Relaxed structures: SnSi7

A uniaxial stress strained SnSi7 along [0001]. Positive strain is tensile. The atoms and the rest of the lattice relaxed, so that the only stress is the imposed one.

SnSi7 (P3m1), relaxed in SCAN (VASP):
{"group": "P3m1", "cell": {"a": 3.915, "c": 13.022}, "sites": [["Si", "1a", 0, 0, 0.2666], ["Si", "1a", 0, 0, 0.7863], ["Si", "1a", 0, 0, 0.9683], ["Si", "1c", "2/3", "1/3", 0.027], ["Si", "1c", "2/3", "1/3", 0.2089], ["Si", "1c", "2/3", "1/3", 0.5485], ["Si", "1c", "2/3", "1/3", 0.7282], ["Sn", "1a", 0, 0, 0.4663]]}

SnSi7 (P3m1), +1.2% uniaxial strain along [0001], relaxed in r2SCAN (VASP):
{"group": "P3m1", "cell": {"a": 3.916, "c": 13.196}, "sites": [["Si", "1a", 0, 0, 0.2677], ["Si", "1a", 0, 0, 0.7866], ["Si", "1a", 0, 0, 0.9679], ["Si", "1c", "2/3", "1/3", 0.0275], ["Si", "1c", "2/3", "1/3", 0.209], ["Si", "1c", "2/3", "1/3", 0.5478], ["Si", "1c", "2/3", "1/3", 0.7272], ["Sn", "1a", 0, 0, 0.4663]]}

SnSi7 (P3m1), +1.2% uniaxial strain along [0001], relaxed in PBEsol (VASP):
{"group": "P3m1", "cell": {"a": 3.906, "c": 13.159}, "sites": [["Si", "1a", 0, 0, 0.2669], ["Si", "1a", 0, 0, 0.7871], ["Si", "1a", 0, 0, 0.9684], ["Si", "1c", "2/3", "1/3", 0.0272], ["Si", "1c", "2/3", "1/3", 0.2087], ["Si", "1c", "2/3", "1/3", 0.5486], ["Si", "1c", "2/3", "1/3", 0.7281], ["Sn", "1a", 0, 0, 0.465]]}

SnSi7 (P3m1), +1.2% uniaxial strain along [0001], relaxed in SCAN (VASP):
{"group": "P3m1", "cell": {"a": 3.908, "c": 13.187}, "sites": [["Si", "1a", 0, 0, 0.2669], ["Si", "1a", 0, 0, 0.7867], ["Si", "1a", 0, 0, 0.9679], ["Si", "1c", "2/3", "1/3", 0.0274], ["Si", "1c", "2/3", "1/3", 0.2084], ["Si", "1c", "2/3", "1/3", 0.5489], ["Si", "1c", "2/3", "1/3", 0.7278], ["Sn", "1a", 0, 0, 0.466]]}

SnSi7 (P3m1), +2.4% uniaxial strain along [0001], relaxed in r2SCAN (VASP):
{"group": "P3m1", "cell": {"a": 3.91, "c": 13.352}, "sites": [["Si", "1a", 0, 0, 0.268], ["Si", "1a", 0, 0, 0.7869], ["Si", "1a", 0, 0, 0.9675], ["Si", "1c", "2/3", "1/3", 0.0278], ["Si", "1c", "2/3", "1/3", 0.2086], ["Si", "1c", "2/3", "1/3", 0.5483], ["Si", "1c", "2/3", "1/3", 0.7269], ["Sn", "1a", 0, 0, 0.4661]]}

SnSi7 (P3m1), +2.4% uniaxial strain along [0001], relaxed in PBEsol (VASP):
{"group": "P3m1", "cell": {"a": 3.898, "c": 13.315}, "sites": [["Si", "1a", 0, 0, 0.2672], ["Si", "1a", 0, 0, 0.7875], ["Si", "1a", 0, 0, 0.9679], ["Si", "1c", "2/3", "1/3", 0.0276], ["Si", "1c", "2/3", "1/3", 0.2082], ["Si", "1c", "2/3", "1/3", 0.5491], ["Si", "1c", "2/3", "1/3", 0.7278], ["Sn", "1a", 0, 0, 0.4648]]}

SnSi7 (P3m1), +2.4% uniaxial strain along [0001], relaxed in SCAN (VASP):
{"group": "P3m1", "cell": {"a": 3.901, "c": 13.343}, "sites": [["Si", "1a", 0, 0, 0.267], ["Si", "1a", 0, 0, 0.7872], ["Si", "1a", 0, 0, 0.9676], ["Si", "1c", "2/3", "1/3", 0.0277], ["Si", "1c", "2/3", "1/3", 0.2079], ["Si", "1c", "2/3", "1/3", 0.5494], ["Si", "1c", "2/3", "1/3", 0.7275], ["Sn", "1a", 0, 0, 0.4658]]}

SnSi7 (P3m1), +3.6% uniaxial strain along [0001], relaxed in r2SCAN (VASP):
{"group": "P3m1", "cell": {"a": 3.903, "c": 13.509}, "sites": [["Si", "1a", 0, 0, 0.2681], ["Si", "1a", 0, 0, 0.7872], ["Si", "1a", 0, 0, 0.9672], ["Si", "1c", "2/3", "1/3", 0.0279], ["Si", "1c", "2/3", "1/3", 0.2081], ["Si", "1c", "2/3", "1/3", 0.5488], ["Si", "1c", "2/3", "1/3", 0.7267], ["Sn", "1a", 0, 0, 0.4659]]}

SnSi7 (P3m1), +3.6% uniaxial strain along [0001], relaxed in PBEsol (VASP):
{"group": "P3m1", "cell": {"a": 3.89, "c": 13.471}, "sites": [["Si", "1a", 0, 0, 0.2674], ["Si", "1a", 0, 0, 0.7879], ["Si", "1a", 0, 0, 0.9675], ["Si", "1c", "2/3", "1/3", 0.0279], ["Si", "1c", "2/3", "1/3", 0.2076], ["Si", "1c", "2/3", "1/3", 0.5497], ["Si", "1c", "2/3", "1/3", 0.7275], ["Sn", "1a", 0, 0, 0.4645]]}

SnSi7 (P3m1), +3.6% uniaxial strain along [0001], relaxed in SCAN (VASP):
{"group": "P3m1", "cell": {"a": 3.895, "c": 13.499}, "sites": [["Si", "1a", 0, 0, 0.267], ["Si", "1a", 0, 0, 0.7876], ["Si", "1a", 0, 0, 0.9674], ["Si", "1c", "2/3", "1/3", 0.028], ["Si", "1c", "2/3", "1/3", 0.2074], ["Si", "1c", "2/3", "1/3", 0.5498], ["Si", "1c", "2/3", "1/3", 0.7273], ["Sn", "1a", 0, 0, 0.4655]]}

SnSi7 (P3m1), +3.6% uniaxial strain along [0001], other dimensions held, relaxed in r2SCAN (VASP):
{"group": "P3m1", "cell": {"a": 3.923, "c": 13.509}, "sites": [["Si", "1a", 0, 0, 0.2681], ["Si", "1a", 0, 0, 0.787], ["Si", "1a", 0, 0, 0.9673], ["Si", "1c", "2/3", "1/3", 0.0278], ["Si", "1c", "2/3", "1/3", 0.2083], ["Si", "1c", "2/3", "1/3", 0.5485], ["Si", "1c", "2/3", "1/3", 0.7267], ["Sn", "1a", 0, 0, 0.4663]]}

SnSi7 (P3m1), +3.6% uniaxial strain along [0001], other dimensions held, relaxed in PBEsol (VASP):
{"group": "P3m1", "cell": {"a": 3.915, "c": 13.471}, "sites": [["Si", "1a", 0, 0, 0.2674], ["Si", "1a", 0, 0, 0.7876], ["Si", "1a", 0, 0, 0.9676], ["Si", "1c", "2/3", "1/3", 0.0277], ["Si", "1c", "2/3", "1/3", 0.2079], ["Si", "1c", "2/3", "1/3", 0.5492], ["Si", "1c", "2/3", "1/3", 0.7275], ["Sn", "1a", 0, 0, 0.4651]]}

SnSi7 (P3m1), +3.6% uniaxial strain along [0001], other dimensions held, relaxed in SCAN (VASP):
{"group": "P3m1", "cell": {"a": 3.915, "c": 13.499}, "sites": [["Si", "1a", 0, 0, 0.2669], ["Si", "1a", 0, 0, 0.7874], ["Si", "1a", 0, 0, 0.9675], ["Si", "1c", "2/3", "1/3", 0.0278], ["Si", "1c", "2/3", "1/3", 0.2075], ["Si", "1c", "2/3", "1/3", 0.5495], ["Si", "1c", "2/3", "1/3", 0.7273], ["Sn", "1a", 0, 0, 0.466]]}
